Relaxed structures: SrMn2P2

In SrMn2P2, every P atom was replaced by As or Sb. Each began in the structure of SrMn2P2, and the atoms and the lattice relaxed within its symmetry.

SrMn2P2 (P-3m1), spin-polarized, relaxed in LDA (VASP) (doubtful):
{"group": "P-3m1", "cell": {"a": 3.732, "c": 6.974}, "sites": [["Mn", "2d", "1/3", "2/3", 0.3858], ["P", "2d", "1/3", "2/3", 0.7006], ["Sr", "1a", 0, 0, 0]]}

SrMn2P2 (P-3m1), spin-polarized, relaxed in MS0 (VASP) (doubtful):
{"group": "P-3m1", "cell": {"a": 3.927, "c": 7.207}, "sites": [["Mn", "2d", "1/3", "2/3", 0.3886], ["P", "2d", "1/3", "2/3", 0.7139], ["Sr", "1a", 0, 0, 0]]}

SrMn2P2 (P-3m1), spin-polarized, relaxed in HISS (our DFT code) (doubtful):
{"group": "P-3m1", "cell": {"a": 4.263, "c": 7.209}, "sites": [["Mn", "2d", "1/3", "2/3", 0.3701], ["P", "2d", "1/3", "2/3", 0.7327], ["Sr", "1a", 0, 0, 0]]}

SrMn2As2 (P-3m1), spin-polarized, not the ground state, relaxed in PBEsol (our DFT code):
{"group": "P-3m1", "cell": {"a": 3.94, "c": 7.254}, "sites": [["As", "2d", "1/3", "2/3", 0.7158], ["Mn", "2d", "1/3", "2/3", 0.3908], ["Sr", "1a", 0, 0, 0]]}

SrMn2As2 (P-3m1), spin-polarized, not the ground state, relaxed in r2SCAN (our DFT code) (doubtful):
{"group": "P-3m1", "cell": {"a": 4.353, "c": 7.362}, "sites": [["As", "2d", "1/3", "2/3", 0.7332], ["Mn", "2d", "1/3", "2/3", 0.3723], ["Sr", "1a", 0, 0, 0]]}

SrMn2As2 (P-3m1), spin-polarized, not the ground state, relaxed in MS0 (VASP) (doubtful):
{"group": "P-3m1", "cell": {"a": 4.351, "c": 7.372}, "sites": [["As", "2d", "1/3", "2/3", 0.7299], ["Mn", "2d", "1/3", "2/3", 0.3709], ["Sr", "1a", 0, 0, 0]]}

SrMn2As2 (P-3m1), spin-polarized, not the ground state, relaxed in HSE06 (our DFT code) (doubtful):
{"group": "P-3m1", "cell": {"a": 4.387, "c": 7.383}, "sites": [["As", "2d", "1/3", "2/3", 0.7359], ["Mn", "2d", "1/3", "2/3", 0.3711], ["Sr", "1a", 0, 0, 0]]}

SrMn2As2 (P-3m1), spin-polarized, not the ground state, relaxed in HISS (our DFT code) (doubtful):
{"group": "P-3m1", "cell": {"a": 4.391, "c": 7.387}, "sites": [["As", "2d", "1/3", "2/3", 0.7366], ["Mn", "2d", "1/3", "2/3", 0.3706], ["Sr", "1a", 0, 0, 0]]}

SrMn2Sb2 (P-3m1), spin-polarized, not the ground state, relaxed in LDA (VASP) (doubtful):
{"group": "P-3m1", "cell": {"a": 4.11, "c": 7.823}, "sites": [["Mn", "2d", "1/3", "2/3", 0.4009], ["Sb", "2d", "1/3", "2/3", 0.7223], ["Sr", "1a", 0, 0, 0]]}

SrMn2Sb2 (P-3m1), spin-polarized, not the ground state, relaxed in MS0 (VASP) (doubtful):
{"group": "P-3m1", "cell": {"a": 4.613, "c": 7.821}, "sites": [["Mn", "2d", "1/3", "2/3", 0.3749], ["Sb", "2d", "1/3", "2/3", 0.7336], ["Sr", "1a", 0, 0, 0]]}

SrMn2As2 (P-3m1), held on the lattice of SrMn2P2, spin-polarized, relaxed in PBEsol (our DFT code):
{"group": "P-3m1", "cell": {"a": 3.767, "c": 7.046}, "sites": [["As", "2d", "1/3", "2/3", 0.722], ["Mn", "2d", "1/3", "2/3", 0.3937], ["Sr", "1a", 0, 0, 0]]}

SrMn2As2 (P-3m1), held on the lattice of SrMn2P2, spin-polarized, relaxed in LDA (VASP):
{"group": "P-3m1", "cell": {"a": 3.733, "c": 6.974}, "sites": [["As", "2d", "1/3", "2/3", 0.7218], ["Mn", "2d", "1/3", "2/3", 0.3947], ["Sr", "1a", 0, 0, 0]]}

SrMn2As2 (P-3m1), held on the lattice of SrMn2P2, spin-polarized, relaxed in r2SCAN (our DFT code) (doubtful):
{"group": "P-3m1", "cell": {"a": 4.215, "c": 7.189}, "sites": [["As", "2d", "1/3", "2/3", 0.7354], ["Mn", "2d", "1/3", "2/3", 0.373], ["Sr", "1a", 0, 0, 0]]}

SrMn2As2 (P-3m1), held on the lattice of SrMn2P2, spin-polarized, relaxed in MS0 (VASP) (doubtful):
{"group": "P-3m1", "cell": {"a": 3.927, "c": 7.207}, "sites": [["As", "2d", "1/3", "2/3", 0.7233], ["Mn", "2d", "1/3", "2/3", 0.3891], ["Sr", "1a", 0, 0, 0]]}

SrMn2As2 (P-3m1), held on the lattice of SrMn2P2, spin-polarized, relaxed in HSE06 (our DFT code) (doubtful):
{"group": "P-3m1", "cell": {"a": 4.26, "c": 7.201}, "sites": [["As", "2d", "1/3", "2/3", 0.739], ["Mn", "2d", "1/3", "2/3", 0.3715], ["Sr", "1a", 0, 0, 0]]}

SrMn2As2 (P-3m1), held on the lattice of SrMn2P2, spin-polarized, relaxed in HISS (our DFT code) (doubtful):
{"group": "P-3m1", "cell": {"a": 4.266, "c": 7.206}, "sites": [["As", "2d", "1/3", "2/3", 0.7396], ["Mn", "2d", "1/3", "2/3", 0.371], ["Sr", "1a", 0, 0, 0]]}
